ZnGaF5 (Immm)

The starting structure is a calculated one from the Alexandria database (agm005742808).

How was it computed?
HSE06: hybrid DFT (VASP), gave the structure
r2SCAN: meta-GGA DFT (VASP), relaxed for itself
PET-MAD-S 1.6+D3(BJ): machine-learned potential, relaxed for itself

Computing times, on virtual CPUs of a shared Intel Xeon server
Method | k-points | One run
HSE06 (VASP) | 4×4×4 | not given
r2SCAN (VASP) | 8×8×8 | not given
GLLB-SC (GPAW) | 8×8×8 | 2.7 min on 2 CPUs
SCAN0 (VASP) | 4×4×4 | not given
HSE06+BSE (VASP) | 7×7×7 | not given
PET-MAD-S 1.6+D3(BJ) | n/a | under 1 s on 1 CPU
One run is the wall time to compute the 7-atom cell from scratch, at fixed geometry with those k-points, plus any analysis of its bands, orbitals and charges, which differs between methods. Semilocal runs correct the energies, forces and stresses of HSE06 (VASP) for a coarse k-mesh, and a single run's time leaves them out. The time of a method with +BSE in its name includes its semilocal bands and screening, but not the run whose gap it borrows.

A machine-learned potential finds that this structure, once disturbed, distorts and gains at least 12 meV per atom. The HSE06 k-mesh is coarse, which can put its gap about 0.05 eV off.

What does the calculation predict?
Property | Method and value
Band gap (eV) | HSE06 gives 6.41, r2SCAN gives 4.77
Formation energy (eV/atom) | HSE06 gives −2.607, r2SCAN gives −2.708, PET-MAD-S 1.6+D3(BJ) gives −2.731
Volume per atom (Å³) | HSE06 gives 12.72, r2SCAN gives 12.50, PET-MAD-S 1.6+D3(BJ) gives 12.32
Harmonic-mean electron mass (m_e) | r2SCAN gives 0.451
Harmonic-mean hole mass (m_e) | r2SCAN gives 1.80

In HSE06 the gap is indirect; the valence edge is mainly F p and Zn d; the conduction edge is mainly Zn s, Ga s and F s. GLLB-SC in the program GPAW disagrees on the harmonic-mean hole mass, giving 3.75 m_e. Excitons were added by the Bethe-Salpeter equation (HSE06+BSE, in VASP), on PBEsol bands moved rigidly to the gap of HSE06. In tests, such excitons' binding energies lay up to 35% above those of published calculations. The ions are held still. In a polar crystal their screening weakens the real binding, at times severalfold if it is well under 1 eV. The equation's k-mesh and limited bands can put its refractive index 5% off, or 10% near the absorption edge. HSE06's gap is often 1 to 3 eV too narrow in a wide-gap crystal, and about 1 eV in a thin film, which puts the excitons too low by as much, and an index up to 15% too high. In HSE06+BSE, the lowest direct exciton's binding energy is 1.34 eV and the mean refractive index at 589 nm is 1.53. The binding energy counts from the smallest direct gap, and that exciton is dark or weak.

What is known of its stability?
At 0 K, PET-MAD-S 1.6+D3(BJ) finds it unstable, with imaginary vibration at the zone centre (down to 36i cm⁻¹).

Where are the atoms?
Orthorhombic, Immm (No. 71), with a = 3.711 Å, b = 6.331 Å, c = 7.578 Å
F 2d (0, 1/2, 0), 4h (1/2, 0.200, 0), 4i (0, 0, 0.251)
Zn 2a (0, 0, 0)
Ga 2c (0, 0, 1/2)

Zn has 6 F at 1.90 to 2.25 Å; Ga has 6 F at 1.86 to 1.90 Å.